Relaxed structures: HfTi2SiO8

One point defect at a time was put into HfTi2SiO8: O vacancy (next to 1 Si and 2 Ti); Ti vacancy (site 1 of 2); Ti vacancy (site 2 of 2). The perfect cell has 24 atoms. Its lattice was held, and the atoms relaxed.

HfTi2SiO8 (P2), relaxed in r2SCAN:
{"group": "P2", "cell": {"a": 4.525, "b": 5.428, "c": 4.883, "beta": 92.16}, "sites": [["Hf", "1b", 0, 0.8313, 0.5], ["O", "2e", 0.228, 0.89, 0.8583], ["O", "2e", 0.2532, 0.1294, 0.3408], ["O", "2e", 0.2729, 0.3768, 0.7999], ["O", "2e", 0.2908, 0.5882, 0.3277], ["Si", "1d", 0.5, 0.3404, 0.5], ["Ti", "1a", 0, 0.1948, 0], ["Ti", "1c", 0.5, 0.6648, 0]]}

HfTi2SiO8 (P2), relaxed in PBEsol:
{"group": "P2", "cell": {"a": 4.524, "b": 5.415, "c": 4.873, "beta": 92.29}, "sites": [["Hf", "1b", 0, 0.831, 0.5], ["O", "2e", 0.2279, 0.8912, 0.8589], ["O", "2e", 0.2523, 0.1278, 0.3403], ["O", "2e", 0.2729, 0.377, 0.7998], ["O", "2e", 0.2902, 0.588, 0.3264], ["Si", "1d", 0.5, 0.3401, 0.5], ["Ti", "1a", 0, 0.1956, 0], ["Ti", "1c", 0.5, 0.6653, 0]]}

A neutral O vacancy (next to 1 Si and 2 Ti) in HfTi2SiO8 (P2), 24-atom cell, spin-polarized, relaxed in r2SCAN:
23
Lattice="-4.4319 0 4.7972 4.6163 0 4.9676 4.5241 5.4279 0.0852" pbc="T T T"
O 1.047 0.572 0.712
O 3.259 2.253 1.649
O 3.414 4.693 1.801
Si 2.183 3.613 2.3
Hf 0.126 0.968 2.462
O 1.23 4.721 3.205
O 1.532 2.306 3.345
O 5.762 4.768 3.293
O -0.964 0.562 4.126
O 3.58 0.629 4.294
Ti -2.175 1.811 4.794
Ti 0.109 4.382 4.904
Ti 4.644 4.404 4.916
Ti 2.329 1.778 5.028
O 1.128 0.579 5.619
O 5.827 3.289 5.95
O 1.418 3.39 5.855
O 3.315 2.19 6.621
O 3.493 4.71 6.629
Hf 0.072 0.877 7.328
Si 2.403 3.588 7.372
O 1.348 2.301 8.21
O 3.439 3.367 8.854

A neutral O vacancy (next to 1 Si and 2 Ti) in HfTi2SiO8 (P2), 24-atom cell, spin-polarized, relaxed in PBEsol:
23
Lattice="-4.4249 0 4.7821 4.6205 0 4.9626 4.5227 5.4155 0.0903" pbc="T T T"
O 1.046 0.562 0.703
O 3.264 2.258 1.652
O 3.417 4.697 1.799
Si 2.189 3.604 2.304
Hf 0.115 0.963 2.443
O 1.227 4.713 3.211
O 1.519 2.29 3.335
O 5.749 4.749 3.307
O -0.949 0.544 4.127
O 3.574 0.61 4.296
Ti -2.163 1.812 4.782
Ti 0.116 4.372 4.893
Ti 4.671 4.439 4.935
Ti 2.323 1.775 5.01
O 1.131 0.555 5.616
O 1.423 3.382 5.841
O 5.828 3.294 5.937
O 3.334 2.195 6.586
O 3.503 4.709 6.612
Hf 0.078 0.885 7.329
Si 2.414 3.571 7.357
O 1.371 2.28 8.184
O 3.451 3.355 8.835

A neutral Ti vacancy (site 1 of 2) in HfTi2SiO8 (P2), 24-atom cell, spin-polarized, relaxed in r2SCAN:
23
Lattice="-4.4319 0 4.7972 4.6163 0 4.9676 4.5241 5.4279 0.0852" pbc="T T T"
O 0.858 0.656 0.72
O 3.256 2.202 1.699
O 3.397 4.693 1.706
Si 2.308 3.534 2.484
Hf -0.008 0.77 2.685
O 5.89 4.758 3.132
O 1.36 2.202 3.268
O 1.219 4.693 3.262
O 3.368 3.451 3.89
O 3.758 0.656 4.247
O -1.127 0.667 4.287
Ti -2.266 1.894 4.826
Ti 2.451 1.894 4.939
Ti 0.092 4.381 4.882
O 1.311 0.667 5.478
O 1.427 3.384 5.791
O 5.864 3.451 6.045
O 3.403 2.22 6.622
O 3.342 4.758 6.803
Hf 0.193 0.77 7.08
Si 2.4 3.463 7.366
O 1.397 2.22 8.111
O 3.374 3.384 8.942

A neutral Ti vacancy (site 1 of 2) in HfTi2SiO8 (P2), 24-atom cell, spin-polarized, relaxed in PBEsol:
23
Lattice="-4.4249 0 4.7821 4.6205 0 4.9626 4.5227 5.4155 0.0903" pbc="T T T"
O 0.911 0.647 0.823
O 3.272 2.218 1.724
O 3.414 4.715 1.723
Si 2.31 3.544 2.481
Hf 0.032 0.735 2.768
O 1.349 2.218 3.239
O 1.206 4.715 3.239
O 5.851 4.66 3.172
O 3.314 3.452 3.903
O 3.709 0.647 4.139
O -1.108 0.722 4.375
Ti -2.395 1.901 4.861
Ti 2.59 1.901 4.884
Ti 0.098 4.469 4.872
O 1.304 0.722 5.37
O 1.437 3.397 5.768
O 5.927 3.452 6.022
O 3.407 2.155 6.628
O 3.39 4.66 6.753
Hf 0.164 0.735 6.977
Si 2.408 3.416 7.354
O 1.409 2.155 8.079
O 3.379 3.397 8.939

A neutral Ti vacancy (site 2 of 2) in HfTi2SiO8 (P2), 24-atom cell, spin-polarized, relaxed in r2SCAN:
23
Lattice="-4.4319 0 4.7972 4.6163 0 4.9676 4.5241 5.4279 0.0852" pbc="T T T"
O 3.399 4.689 1.735
O 3.196 2.186 1.841
Hf 0.141 1.027 2.324
Si 2.327 3.507 2.481
O 1.201 4.721 3.123
O 5.906 4.915 3.163
O 1.291 2.268 3.425
O 3.255 3.462 4.029
O -0.765 0.373 4.104
O 3.7 0.687 4.315
Ti 4.849 4.219 4.674
Ti 2.311 1.828 4.945
Ti -0.048 4.29 4.935
O -3.464 0.439 5.338
O 1.108 0.554 5.512
O 1.33 3.318 5.914
O 5.698 3.355 6.189
O 3.595 4.621 6.576
O 3.149 2.107 6.693
Hf 0.235 1.122 7.309
Si 2.378 3.532 7.425
O 1.199 2.596 8.326
O 3.444 3.489 8.786

A neutral Ti vacancy (site 2 of 2) in HfTi2SiO8 (P2), 24-atom cell, spin-polarized, relaxed in PBEsol:
23
Lattice="-4.4249 0 4.7821 4.6205 0 4.9626 4.5227 5.4155 0.0903" pbc="T T T"
O 0.899 0.478 0.617
O 3.394 4.674 1.726
O 3.214 2.194 1.844
Hf 0.064 0.978 2.405
Si 2.292 3.516 2.47
O 1.248 4.754 3.184
O 5.907 4.902 3.193
O 1.282 2.273 3.4
O 3.283 3.406 3.995
O -0.818 0.282 4.117
O 3.659 0.66 4.283
Ti 4.864 4.209 4.7
Ti 2.312 1.819 4.92
Ti -0.001 4.32 4.923
O 1.113 0.557 5.502
O 1.361 3.352 5.884
O 5.755 3.372 6.13
O 3.168 2.116 6.634
O 3.612 4.633 6.582
Hf 0.238 1.053 7.296
Si 2.415 3.556 7.379
O 1.224 2.579 8.275
O 3.488 3.477 8.743
